Relaxed structures: Hf3ZrS3Se5

Biaxial strain was applied to Hf3ZrS3Se5 in the (0001) plane. Positive strain is tensile. The atoms and the rest of the lattice relaxed, so that the only stress is the imposed one.

Hf3ZrS3Se5 (P3m1), +1.2% biaxial strain in the (0001) plane, relaxed in PBE+D3(BJ) (VASP):
{"group": "P3m1", "cell": {"a": 3.722, "c": 23.676}, "sites": [["Hf", "1a", 0, 0, 0.0067], ["Hf", "1a", 0, 0, 0.255], ["Hf", "1a", 0, 0, 0.4922], ["S", "1b", "1/3", "2/3", 0.0645], ["S", "1b", "1/3", "2/3", 0.3128], ["S", "1c", "2/3", "1/3", 0.4344], ["Se", "1b", "1/3", "2/3", 0.56], ["Se", "1b", "1/3", "2/3", 0.8172], ["Se", "1c", "2/3", "1/3", 0.1872], ["Se", "1c", "2/3", "1/3", 0.6816], ["Se", "1c", "2/3", "1/3", 0.9389], ["Zr", "1a", 0, 0, 0.7494]]}

Hf3ZrS3Se5 (P3m1), +2.4% biaxial strain in the (0001) plane, relaxed in PBE+D3(BJ) (VASP):
{"group": "P3m1", "cell": {"a": 3.766, "c": 23.549}, "sites": [["Hf", "1a", 0, 0, 0.0068], ["Hf", "1a", 0, 0, 0.2551], ["Hf", "1a", 0, 0, 0.492], ["S", "1b", "1/3", "2/3", 0.064], ["S", "1b", "1/3", "2/3", 0.3123], ["S", "1c", "2/3", "1/3", 0.4349], ["Se", "1b", "1/3", "2/3", 0.5594], ["Se", "1b", "1/3", "2/3", 0.8168], ["Se", "1c", "2/3", "1/3", 0.1877], ["Se", "1c", "2/3", "1/3", 0.6821], ["Se", "1c", "2/3", "1/3", 0.9394], ["Zr", "1a", 0, 0, 0.7495]]}

Hf3ZrS3Se5 (P3m1), +3.6% biaxial strain in the (0001) plane, relaxed in PBE+D3(BJ) (VASP):
{"group": "P3m1", "cell": {"a": 3.81, "c": 23.414}, "sites": [["Hf", "1a", 0, 0, 0.0069], ["Hf", "1a", 0, 0, 0.2552], ["Hf", "1a", 0, 0, 0.4919], ["S", "1b", "1/3", "2/3", 0.0634], ["S", "1b", "1/3", "2/3", 0.3117], ["S", "1c", "2/3", "1/3", 0.4354], ["Se", "1b", "1/3", "2/3", 0.5589], ["Se", "1b", "1/3", "2/3", 0.8163], ["Se", "1c", "2/3", "1/3", 0.1882], ["Se", "1c", "2/3", "1/3", 0.6826], ["Se", "1c", "2/3", "1/3", 0.9399], ["Zr", "1a", 0, 0, 0.7495]]}

Hf3ZrS3Se5 (P3m1), +3.6% biaxial strain in the (0001) plane, other dimensions held, relaxed in PBE+D3(BJ) (VASP):
{"group": "P3m1", "cell": {"a": 3.81, "c": 23.794}, "sites": [["Hf", "1a", 0, 0, 0.0066], ["Hf", "1a", 0, 0, 0.2552], ["Hf", "1a", 0, 0, 0.4922], ["S", "1b", "1/3", "2/3", 0.0624], ["S", "1b", "1/3", "2/3", 0.3109], ["S", "1c", "2/3", "1/3", 0.4365], ["Se", "1b", "1/3", "2/3", 0.5583], ["Se", "1b", "1/3", "2/3", 0.8154], ["Se", "1c", "2/3", "1/3", 0.1891], ["Se", "1c", "2/3", "1/3", 0.6835], ["Se", "1c", "2/3", "1/3", 0.9406], ["Zr", "1a", 0, 0, 0.7494]]}
